Relaxed structures: HfNiSi2

Biaxial strain was applied to HfNiSi2 in the (001) plane. Positive strain is tensile. Indices refer to the conventional cell of the ordered crystal (Pmn21). The atoms and the rest of the lattice relaxed, so that the only stress is the imposed one.

HfNiSi2 (Pmn21), +0.5% biaxial strain in the (001) plane, relaxed in PBEsol (VASP):
{"group": "Pmn2_1", "cell": {"a": 3.849, "b": 5.644, "c": 5.107}, "sites": [["Hf", "2a", 0, 0.4099, 0.6335], ["Ni", "2a", 0, 0.8968, 0.864], ["Si", "2a", 0, 0.254, 0.1415], ["Si", "2a", 0, 0.8613, 0.3609]]}

HfNiSi2 (Pmn21), +1% biaxial strain in the (001) plane, relaxed in PBEsol (VASP):
{"group": "Pmn2_1", "cell": {"a": 3.869, "b": 5.672, "c": 5.088}, "sites": [["Hf", "2a", 0, 0.4111, 0.6338], ["Ni", "2a", 0, 0.8974, 0.8642], ["Si", "2a", 0, 0.2535, 0.1417], ["Si", "2a", 0, 0.8608, 0.3603]]}

HfNiSi2 (Pmn21), +1.5% biaxial strain in the (001) plane, relaxed in PBEsol (VASP):
{"group": "Pmn2_1", "cell": {"a": 3.888, "b": 5.7, "c": 5.069}, "sites": [["Hf", "2a", 0, 0.4124, 0.6339], ["Ni", "2a", 0, 0.898, 0.8647], ["Si", "2a", 0, 0.2529, 0.1417], ["Si", "2a", 0, 0.8601, 0.3596]]}

HfNiSi2 (Pmn21), +1.5% biaxial strain in the (001) plane, other dimensions held, relaxed in PBEsol (VASP):
{"group": "Pmn2_1", "cell": {"a": 3.888, "b": 5.7, "c": 5.128}, "sites": [["Hf", "2a", 0, 0.4109, 0.6343], ["Ni", "2a", 0, 0.8981, 0.8633], ["Si", "2a", 0, 0.2535, 0.1423], ["Si", "2a", 0, 0.8609, 0.3601]]}
